Relaxed structures: TbOs2Si2

In TbOs2Si2, every Tb atom was replaced by Y, La, Gd or Lu. Each began in the structure of TbOs2Si2, and the atoms and the lattice relaxed within its symmetry.

TbOs2Si2 (I4/mmm), spin-polarized, relaxed in PBEsol (our DFT code):
{"group": "I4/mmm", "cell": {"a": 4.108, "c": 9.667}, "sites": [["Os", "4d", 0, 0.5, 0.25], ["Si", "4e", 0, 0, 0.3742], ["Tb", "2a", 0, 0, 0]]}

TbOs2Si2 (I4/mmm), spin-polarized, relaxed in HSE06 (our DFT code):
{"group": "I4/mmm", "cell": {"a": 4.173, "c": 9.569}, "sites": [["Os", "4d", 0, 0.5, 0.25], ["Si", "4e", 0, 0, 0.368], ["Tb", "2a", 0, 0, 0]]}

YOs2Si2 (I4/mmm), relaxed in HSE06 (our DFT code):
{"group": "I4/mmm", "cell": {"a": 4.172, "c": 9.53}, "sites": [["Os", "4d", 0, 0.5, 0.25], ["Si", "4e", 0, 0, 0.3681], ["Y", "2a", 0, 0, 0]]}

LuOs2Si2 (I4/mmm), relaxed in PBEsol (our DFT code):
{"group": "I4/mmm", "cell": {"a": 4.098, "c": 9.558}, "sites": [["Lu", "2a", 0, 0, 0], ["Os", "4d", 0, 0.5, 0.25], ["Si", "4e", 0, 0, 0.3751]]}

LuOs2Si2 (I4/mmm), relaxed in AM05+U (VASP):
{"group": "I4/mmm", "cell": {"a": 4.091, "c": 9.568}, "sites": [["Lu", "2a", 0, 0, 0], ["Os", "4d", 0, 0.5, 0.25], ["Si", "4e", 0, 0, 0.3755]]}

LuOs2Si2 (I4/mmm), relaxed in HSE06 (our DFT code):
{"group": "I4/mmm", "cell": {"a": 4.161, "c": 9.404}, "sites": [["Lu", "2a", 0, 0, 0], ["Os", "4d", 0, 0.5, 0.25], ["Si", "4e", 0, 0, 0.3696]]}

LaOs2Si2 (I4/mmm), held on the lattice of TbOs2Si2, relaxed in PBEsol (our DFT code):
{"group": "I4/mmm", "cell": {"a": 4.108, "c": 9.667}, "sites": [["La", "2a", 0, 0, 0], ["Os", "4d", 0, 0.5, 0.25], ["Si", "4e", 0, 0, 0.371]]}

LaOs2Si2 (I4/mmm), held on the lattice of TbOs2Si2, relaxed in HSE06 (our DFT code):
{"group": "I4/mmm", "cell": {"a": 4.173, "c": 9.569}, "sites": [["La", "2a", 0, 0, 0], ["Os", "4d", 0, 0.5, 0.25], ["Si", "4e", 0, 0, 0.3653]]}
